Relaxed structures: Nb2InC

One point defect at a time was put into Nb2InC: C vacancy; Nb vacancy. The perfect cell has 32 atoms. Its lattice was held, and the atoms relaxed.

Nb2InC (P63/mmc), relaxed in PBEsol (VASP):
{"group": "P6_3/mmc", "cell": {"a": 3.158, "c": 14.33}, "sites": [["C", "2a", 0, 0, 0], ["In", "2c", "1/3", "2/3", 0.25], ["Nb", "4f", "1/3", "2/3", 0.5824]]}

A neutral C vacancy in Nb2InC (P63/mmc), 32-atom cell, relaxed in PBEsol (VASP):
{"group": "P-3m1", "cell": {"a": 6.316, "c": 14.33}, "sites": [["C", "1b", 0, 0, 0.5], ["C", "3e", 0, 0.5, 0], ["C", "3f", 0, 0.5, 0.5], ["In", "2d", "1/3", "2/3", 0.247], ["In", "6i", 0.167, 0.334, 0.7497], ["Nb", "2d", "1/3", "2/3", 0.5818], ["Nb", "2d", "1/3", "2/3", 0.9189], ["Nb", "6i", 0.1642, 0.3283, 0.0821], ["Nb", "6i", 0.1668, 0.3337, 0.4175]]}

A neutral Nb vacancy in Nb2InC (P63/mmc), 32-atom cell, relaxed in PBEsol (VASP):
{"group": "P3m1", "cell": {"a": 6.316, "c": 14.33}, "sites": [["C", "1a", 0, 0, 0.4996], ["C", "1a", 0, 0, 0.9973], ["C", "3d", 0.5002, 0.0003, 0.5007], ["C", "3d", 0.5017, 0.0035, 0.9972], ["In", "1b", "1/3", "2/3", 0.2493], ["In", "1c", "2/3", "1/3", 0.7504], ["In", "3d", 0.1699, 0.3398, 0.7536], ["In", "3d", 0.3309, 0.1655, 0.2496], ["Nb", "1b", "1/3", "2/3", 0.5822], ["Nb", "1c", "2/3", "1/3", 0.0878], ["Nb", "1c", "2/3", "1/3", 0.4176], ["Nb", "3d", 0.167, 0.3341, 0.4177], ["Nb", "3d", 0.1695, 0.339, 0.0792], ["Nb", "3d", 0.3325, 0.1662, 0.5823], ["Nb", "3d", 0.34, 0.17, 0.9192]]}
